Relaxed structures: MnCo2Al3

In MnCo2Al3, every Al atom was replaced by Ga, In or Tl. Each began in the structure of MnCo2Al3, and the atoms and the lattice relaxed within its symmetry.

MnCo2Al3 (P4/mmm), spin-polarized, relaxed in HSEsol (doubtful):
{"group": "P4/mmm", "cell": {"a": 2.873, "c": 9.258}, "sites": [["Al", "1d", 0.5, 0.5, 0.5], ["Al", "2h", 0.5, 0.5, 0.2055], ["Co", "2g", 0, 0, 0.3453], ["Mn", "1a", 0, 0, 0]]}

MnCo2Al3 (P4/mmm), spin-polarized, relaxed in HSE06 (doubtful):
{"group": "P4/mmm", "cell": {"a": 2.903, "c": 9.335}, "sites": [["Al", "1d", 0.5, 0.5, 0.5], ["Al", "2h", 0.5, 0.5, 0.2059], ["Co", "2g", 0, 0, 0.345], ["Mn", "1a", 0, 0, 0]]}

MnCo2Ga3 (P4/mmm), spin-polarized, relaxed in HSEsol (doubtful):
{"group": "P4/mmm", "cell": {"a": 2.785, "c": 9.523}, "sites": [["Co", "2g", 0, 0, 0.3465], ["Ga", "1d", 0.5, 0.5, 0.5], ["Ga", "2h", 0.5, 0.5, 0.1909], ["Mn", "1a", 0, 0, 0]]}

MnCo2Ga3 (P4/mmm), spin-polarized, relaxed in HSE06 (doubtful):
{"group": "P4/mmm", "cell": {"a": 2.914, "c": 9.431}, "sites": [["Co", "2g", 0, 0, 0.3456], ["Ga", "1d", 0.5, 0.5, 0.5], ["Ga", "2h", 0.5, 0.5, 0.2015], ["Mn", "1a", 0, 0, 0]]}

MnCo2In3 (P4/mmm), spin-polarized, relaxed in HSEsol (doubtful):
{"group": "P4/mmm", "cell": {"a": 3.12, "c": 10.402}, "sites": [["Co", "2g", 0, 0, 0.343], ["In", "1d", 0.5, 0.5, 0.5], ["In", "2h", 0.5, 0.5, 0.1914], ["Mn", "1a", 0, 0, 0]]}

MnCo2Tl3 (P4/mmm), spin-polarized, relaxed in HSEsol (doubtful):
{"group": "P4/mmm", "cell": {"a": 3.339, "c": 10.595}, "sites": [["Co", "2g", 0, 0, 0.3402], ["Mn", "1a", 0, 0, 0], ["Tl", "1d", 0.5, 0.5, 0.5], ["Tl", "2h", 0.5, 0.5, 0.1823]]}

MnCo2Tl3 (P4/mmm), spin-polarized, relaxed in HSE06 (doubtful):
{"group": "P4/mmm", "cell": {"a": 3.402, "c": 10.762}, "sites": [["Co", "2g", 0, 0, 0.34], ["Mn", "1a", 0, 0, 0], ["Tl", "1d", 0.5, 0.5, 0.5], ["Tl", "2h", 0.5, 0.5, 0.1821]]}

MnCo2Ga3 (P4/mmm), held on the lattice of MnCo2Al3, spin-polarized, relaxed in PBEsol:
{"group": "P4/mmm", "cell": {"a": 2.817, "c": 8.809}, "sites": [["Co", "2g", 0, 0, 0.3389], ["Ga", "1d", 0.5, 0.5, 0.5], ["Ga", "2h", 0.5, 0.5, 0.1779], ["Mn", "1a", 0, 0, 0]]}

MnCo2Ga3 (P4/mmm), held on the lattice of MnCo2Al3, spin-polarized, relaxed in HSEsol (doubtful):
{"group": "P4/mmm", "cell": {"a": 2.873, "c": 9.257}, "sites": [["Co", "2g", 0, 0, 0.3454], ["Ga", "1d", 0.5, 0.5, 0.5], ["Ga", "2h", 0.5, 0.5, 0.2005], ["Mn", "1a", 0, 0, 0]]}

MnCo2Ga3 (P4/mmm), held on the lattice of MnCo2Al3, spin-polarized, relaxed in HSE06 (doubtful):
{"group": "P4/mmm", "cell": {"a": 2.903, "c": 9.334}, "sites": [["Co", "2g", 0, 0, 0.345], ["Ga", "1d", 0.5, 0.5, 0.5], ["Ga", "2h", 0.5, 0.5, 0.2003], ["Mn", "1a", 0, 0, 0]]}
